Computed properties of TiAgCuSn (F-43m)

This crystal was derived from TiRhCuSn (F-43m) by replacing Rh by Ag.

How was it computed?
VASP relaxed the cell in r2SCAN, with PBE PAW potentials (Ti_sv, Cu, Ag, Sn_d), a 500 eV cutoff, Gaussian smearing of 0.1 eV. That geometry also served for the hybrid HSE06 (VASP). A copy was also relaxed with PBEsol (VASP).

Computing times, on virtual CPUs of a shared Intel Xeon server
Method | k-points | One run
r2SCAN (VASP) | 11×11×11 | not given
r2SCAN (GPAW) | 11×11×11 | 1.9 min on 4 CPUs
PBEsol (VASP) | 11×11×11 | not given
SCAN (VASP) | 11×11×11 | not given
HSE06 (VASP) | 10×10×10 | not given
One run is the wall time to compute the 4-atom cell from scratch, at fixed geometry with those k-points, plus any analysis of its bands, orbitals and charges, which differs between methods. HSE06 (VASP) takes its exact exchange from every second k-point along each axis.

A machine-learned potential finds that this structure, once disturbed, distorts and gains at least 69 meV per atom. The Fermi velocity is from interpolated bands, which at times puts it 10 to 20% too low. HSE06 tends to make a metal's bands too wide and its moments too large, so a GGA is often nearer to measurement. The density of states is a broadened average over interpolated bands, and can be 20% or more from the value at the Fermi level itself.

Where are the atoms?
The crystal is cubic (F-43m). Its primitive cell in extended XYZ format, in Å:
4
Lattice="0 3.2268 3.2268 3.2268 0 3.2268 3.2268 3.2268 0" pbc="T T T"
Ti 0 0 0
Cu 1.613 1.613 1.613
Ag 4.84 4.84 4.84
Sn 3.227 3.227 3.227

What does the calculation predict?
Property | r2SCAN | HSE06 | PBEsol
Formation energy (eV/atom) | 0.081 | n/a | 0.012
Volume per atom (Å³) | 16.80 | n/a | 16.43
Density of states at E_F (states/eV per atom) | 0.71 | 0.42 | 1.00
Highest phonon at Γ (cm⁻¹) | n/a | n/a | 177
Mean Fermi velocity (10⁵ m/s) | 2.9 | 5.4 | 2.3

It has no band gap in r2SCAN, and the states at the Fermi level are mainly Ti d. It has none in HSE06 either. VdW-DF2 in the program VASP disagrees on the volume per atom, giving 19.03 Å³.

What is known of its stability?
At 0 K, PBEsol finds almost no stiffness against one strain, though local-orbital optB88-vdW in the program SIESTA finds no imaginary vibration at the zone centre. In r2SCAN it is unstable against its elements.